Relaxed structures: Cd2SSe

Biaxial strain was applied to Cd2SSe in the (110) plane. Positive strain is tensile. Indices refer to the conventional cell of the ordered crystal (P-4m2). On the cubic axes of the simpler crystal in which S and Se aren't told apart, (110) is of the type {100}. The atoms and the rest of the lattice relaxed, so that the only stress is the imposed one.

Cd2SSe (P-4m2), relaxed in LDA (CP2K):
{"group": "P-4m2", "cell": {"a": 4.19, "c": 11.814}, "sites": [["Cd", "1a", 0, 0, 0], ["Cd", "1d", 0, 0, 0.5], ["Cd", "2f", 0.5, 0.5, 0.2382], ["S", "2g", 0, 0.5, 0.881], ["Se", "2g", 0, 0.5, 0.3691]]}

Cd2SSe (P-4m2), -1.5% biaxial strain in the (110) plane, relaxed in PBE (VASP):
{"group": "C222", "cell": {"a": 5.978, "b": 6.195, "c": 11.936}, "sites": [["Cd", "2a", 0, 0, 0], ["Cd", "2d", 0, 0, 0.5], ["Cd", "4j", 0, 0.5, 0.237], ["S", "4k", 0.25, 0.25, 0.1183], ["Se", "4k", 0.25, 0.25, 0.6315]]}

Cd2SSe (P-4m2), -1.5% biaxial strain in the (110) plane, relaxed in LDA (CP2K):
{"group": "C222", "cell": {"a": 5.837, "b": 6.053, "c": 11.637}, "sites": [["Cd", "2a", 0, 0, 0], ["Cd", "2d", 0, 0, 0.5], ["Cd", "4j", 0, 0.5, 0.2379], ["S", "4k", 0.25, 0.25, 0.1188], ["Se", "4k", 0.25, 0.25, 0.6311]]}

Cd2SSe (P-4m2), +1.5% biaxial strain in the (110) plane, relaxed in PBE (VASP):
{"group": "C222", "cell": {"a": 5.94, "b": 6.16, "c": 12.3}, "sites": [["Cd", "2a", 0, 0, 0], ["Cd", "2d", 0, 0, 0.5], ["Cd", "4j", 0, 0.5, 0.2376], ["S", "4k", 0.25, 0.25, 0.8814], ["Se", "4k", 0.25, 0.25, 0.3687]]}

Cd2SSe (P-4m2), +1.5% biaxial strain in the (110) plane, relaxed in LDA (CP2K):
{"group": "C222", "cell": {"a": 5.794, "b": 6.014, "c": 11.992}, "sites": [["Cd", "2a", 0, 0, 0], ["Cd", "2d", 0, 0, 0.5], ["Cd", "4j", 0, 0.5, 0.2385], ["S", "4k", 0.25, 0.25, 0.8809], ["Se", "4k", 0.25, 0.25, 0.3692]]}

Cd2SSe (P-4m2), +3% biaxial strain in the (110) plane, relaxed in PBE (VASP):
{"group": "C222", "cell": {"a": 5.807, "b": 6.251, "c": 12.482}, "sites": [["Cd", "2a", 0, 0, 0], ["Cd", "2d", 0, 0, 0.5], ["Cd", "4j", 0, 0.5, 0.2379], ["S", "4k", 0.25, 0.25, 0.8812], ["Se", "4k", 0.25, 0.25, 0.3689]]}

Cd2SSe (P-4m2), +3% biaxial strain in the (110) plane, relaxed in LDA (CP2K):
{"group": "C222", "cell": {"a": 5.658, "b": 6.103, "c": 12.169}, "sites": [["Cd", "2a", 0, 0, 0], ["Cd", "2d", 0, 0, 0.5], ["Cd", "4j", 0, 0.5, 0.2387], ["S", "4k", 0.25, 0.25, 0.8807], ["Se", "4k", 0.25, 0.25, 0.3693]]}

Cd2SSe (P-4m2), +3% biaxial strain in the (110) plane, other dimensions held, relaxed in PBE (VASP):
{"group": "C222", "cell": {"a": 6.069, "b": 6.251, "c": 12.482}, "sites": [["Cd", "2a", 0, 0, 0], ["Cd", "2d", 0, 0, 0.5], ["Cd", "4j", 0, 0.5, 0.2378], ["S", "4k", 0.25, 0.25, 0.8813], ["Se", "4k", 0.25, 0.25, 0.3688]]}

Cd2SSe (P-4m2), +3% biaxial strain in the (110) plane, other dimensions held, relaxed in LDA (CP2K):
{"group": "C222", "cell": {"a": 5.926, "b": 6.103, "c": 12.169}, "sites": [["Cd", "2a", 0, 0, 0], ["Cd", "2d", 0, 0, 0.5], ["Cd", "4j", 0, 0.5, 0.2386], ["S", "4k", 0.25, 0.25, 0.8808], ["Se", "4k", 0.25, 0.25, 0.3693]]}
